Co6ZrVGe5 (P-6m2)

This crystal was modelled from Co6ZrSiGe5 (P-6m2; itself made from ZrCo6Ge6 by substitution) by replacing Si by V.

We optimised the atoms and lattice with plane-wave PBEsol in GPAW, keeping the symmetry. For comparison we relaxed it with the machine-learned potential PET-OMat-S.

Computing times, on virtual CPUs of a shared server
Method | k-points | One run
PBEsol (GPAW) | 7×7×4 | 1.8 min on 8 CPUs
PET-OMat-S | n/a | under 1 s on 1 CPU
One run is the wall time to compute the 13-atom cell from scratch, at fixed geometry with those k-points, plus any analysis of its bands, orbitals and charges, which differs between methods.

The density of states is a broadened average over interpolated bands, and can be 20% or more from the value at the Fermi level itself. The properties listed below are for a state with no moment on Co.

Method | Formation energy (eV/atom) | Volume per atom (Å³) | Bulk modulus (GPa) | Density of states within 0.4 eV of E_F (states/eV per atom)
PBEsol | −0.369 | 12.69 | n/a | 0.79
PET-OMat-S | −0.297 | 13.09 | 176 | n/a

It has no band gap in PBEsol, and the states at the Fermi level are mainly Co d.

At 0 K, PET-OMat-S finds it unstable, with imaginary vibration at the zone centre (down to 87i cm⁻¹).

data_Co6ZrVGe5
_symmetry_space_group_name_H-M 'P-6m2'
_symmetry_Int_Tables_number 187
_cell_length_a 4.936
_cell_length_b 4.936
_cell_length_c 7.82
_cell_angle_alpha 90
_cell_angle_beta 90
_cell_angle_gamma 120
loop_
_atom_site_label
_atom_site_fract_x
_atom_site_fract_y
_atom_site_fract_z
V1 0.6667 0.3333 0.5
Co1 0.3342 0.1671 0.2488
Ge1 0 0 0.5
Ge2 0.3333 0.6667 0.3411
Ge3 0.6667 0.3333 0
Ge4 0 0 0
Zr1 0.3333 0.6667 0